Relaxed structures: Ca2RhPd3Ge4

One point defect at a time was put into Ca2RhPd3Ge4: Ca vacancy; Pd vacancy (4-fold site). The perfect cell has 40 atoms. Its lattice was held, and the atoms relaxed.

A neutral Ca vacancy in Ca2RhPd3Ge4 (P-4m2), 40-atom cell, relaxed in r2SCAN:
39
Lattice="0 8.2839 0 -8.2839 0 0 4.142 4.142 10.7058" pbc="T T T"
Rh -4.142 4.152 0.021
Pd -6.205 6.213 0.023
Pd -2.079 6.213 0.023
Rh -4.142 8.273 0.021
Ge -6.236 4.119 1.385
Ge -2.047 4.119 1.385
Ge -6.236 8.307 1.385
Ge -2.047 8.307 1.385
Ca -4.142 2.071 2.701
Ca 0 6.213 2.702
Ca -4.142 6.213 2.75
Pd -6.248 4.113 3.861
Pd -2.036 4.113 3.861
Pd -6.248 8.313 3.861
Pd -2.036 8.313 3.861
Ge -4.142 4.094 5.316
Ge -2.021 6.213 5.32
Ge 2.021 6.213 5.32
Ge -4.142 8.332 5.316
Ge 0 4.14 5.366
Ge 0 8.285 5.366
Ge -2.067 10.355 5.357
Ge 2.067 10.355 5.357
Pd -4.142 6.213 6.746
Pd 0 6.213 6.894
Pd -4.142 10.355 6.886
Pd 0 10.355 6.863
Ca -2.074 4.142 7.991
Ca 2.074 4.142 7.991
Ca -2.074 8.284 7.991
Ca 2.074 8.284 7.991
Ge -4.142 6.213 9.283
Ge 0 10.355 9.335
Ge 0 6.213 9.356
Ge -4.142 10.355 9.351
Rh -4.142 4.151 10.7
Pd -2.082 6.213 10.7
Pd 2.082 6.213 10.7
Rh -4.142 8.275 10.7

A neutral Ca vacancy in Ca2RhPd3Ge4 (P-4m2), 40-atom cell, relaxed in PBEsol:
39
Lattice="0 8.215 0 -8.215 0 0 4.1075 4.1075 10.682" pbc="T T T"
Rh -4.108 4.114 0.024
Pd -6.156 6.161 0.025
Pd -2.059 6.161 0.025
Rh -4.108 8.209 0.024
Ge -6.191 4.08 1.394
Ge -2.024 4.08 1.394
Ge -6.191 8.242 1.394
Ge -2.024 8.242 1.394
Ca -4.108 2.054 2.689
Ca -4.108 6.161 2.722
Ca 0 6.161 2.689
Pd -6.194 4.081 3.849
Pd -2.021 4.081 3.849
Pd -6.194 8.241 3.849
Pd -2.021 8.241 3.849
Ge -4.108 4.069 5.305
Ge -2.014 6.161 5.309
Ge 2.014 6.161 5.309
Ge -4.108 8.253 5.305
Ge -2.043 10.269 5.343
Ge 2.043 10.269 5.343
Ge 0 4.1 5.353
Ge 0 8.223 5.353
Pd -4.108 6.161 6.751
Pd 0 6.161 6.87
Pd -4.108 10.269 6.861
Pd 0 10.269 6.861
Ca -2.055 4.106 7.984
Ca 2.055 4.106 7.984
Ca -2.055 8.217 7.984
Ca 2.055 8.217 7.984
Ge -4.108 6.161 9.252
Ge 0 6.161 9.319
Ge -4.108 10.269 9.313
Ge 0 10.269 9.313
Rh -4.108 4.114 10.669
Pd -2.064 6.161 10.67
Pd 2.064 6.161 10.67
Rh -4.108 8.209 10.669

A neutral Pd vacancy (4-fold site) in Ca2RhPd3Ge4 (P-4m2), 40-atom cell, relaxed in r2SCAN:
{"group": "I-4m2", "cell": {"a": 8.284, "c": 21.412}, "sites": [["Ca", "8i", 0, 0.2518, 0.8751], ["Ca", "8i", 0, 0.2534, 0.376], ["Ge", "2c", 0, 0.5, 0.25], ["Ge", "2d", 0, 0.5, 0.75], ["Ge", "4e", 0, 0, 0.2478], ["Ge", "8h", 0.2467, 0.2533, 0.25], ["Ge", "8i", 0, 0.2329, 0.0558], ["Ge", "8i", 0, 0.247, 0.5652], ["Pd", "2b", 0, 0, 0.5], ["Pd", "4f", 0, 0.5, 0], ["Pd", "8i", 0, 0.2478, 0.6816], ["Pd", "8i", 0, 0.2495, 0.1755], ["Rh", "8g", 0.246, 0.246, 0.5]]}

A neutral Pd vacancy (4-fold site) in Ca2RhPd3Ge4 (P-4m2), 40-atom cell, relaxed in PBEsol:
{"group": "I-4m2", "cell": {"a": 8.215, "c": 21.364}, "sites": [["Ca", "8i", 0, 0.2526, 0.8751], ["Ca", "8i", 0, 0.2541, 0.377], ["Ge", "2c", 0, 0.5, 0.25], ["Ge", "2d", 0, 0.5, 0.75], ["Ge", "4e", 0, 0, 0.2473], ["Ge", "8h", 0.2462, 0.2538, 0.25], ["Ge", "8i", 0, 0.2294, 0.0557], ["Ge", "8i", 0, 0.2475, 0.5657], ["Pd", "2b", 0, 0, 0.5], ["Pd", "4f", 0, 0.5, 0.0004], ["Pd", "8i", 0, 0.247, 0.6815], ["Pd", "8i", 0, 0.2499, 0.175], ["Rh", "8g", 0.2454, 0.2454, 0.5]]}
